Crystal record: Mg3Al5 (Amm2)

Mg3Al5 was built from Mg (P63/mmc) by replacing 62.5% of the Mg by Al in an ordered pattern.

We optimised the atoms and lattice with plane-wave PBEsol in VASP, keeping the symmetry. For comparison we relaxed it with PBE (GPAW).

Computing times, on virtual CPUs of a shared server
Method | k-points | One run
PBEsol (VASP) | 7×7×7 | not given
PBE (GPAW) | 7×7×7 | 5 min on 2 CPUs
r2SCAN (VASP) | 7×7×7 | not given
One run is the wall time to compute the 8-atom cell from scratch, at fixed geometry with those k-points, plus any analysis of its bands, orbitals and charges, which differs between methods.

The density of states is a broadened average over interpolated bands, and can be 20% or more from the value at the Fermi level itself. PBEsol: This metal's shear constants change too much with the k-mesh or smearing to give.

data_Mg3Al5
_symmetry_space_group_name_H-M 'Amm2'
_symmetry_Int_Tables_number 38
_cell_length_a 4.807
_cell_length_b 5.924
_cell_length_c 10.223
_cell_angle_alpha 90
_cell_angle_beta 90
_cell_angle_gamma 90
loop_
_atom_site_label
_atom_site_fract_x
_atom_site_fract_y
_atom_site_fract_z
Al1 0.5 0 0.836
Mg1 0.5 0 0.3361
Al2 0.5 0.2467 0.0791
Al3 0 0.2598 0.4189
Mg2 0 0 0.6654
Mg3 0 0 0.1665

Method | Formation energy (eV/atom) | Volume per atom (Å³) | Bulk modulus (GPa) | Density of states within 0.4 eV of E_F (states/eV per atom)
PBEsol | 0.022 | 18.19 | 60 | 0.41
PBE | 0.017 | 18.56 | n/a | 0.41

It has no band gap in PBEsol, and the states at the Fermi level are mainly Al p and Al s. Local-orbital PBE+D3 in the program CP2K has no result, as it failed a test of convergence.

At 0 K, PBEsol finds no imaginary vibration at the zone centre. In PBEsol it is unstable against its elements.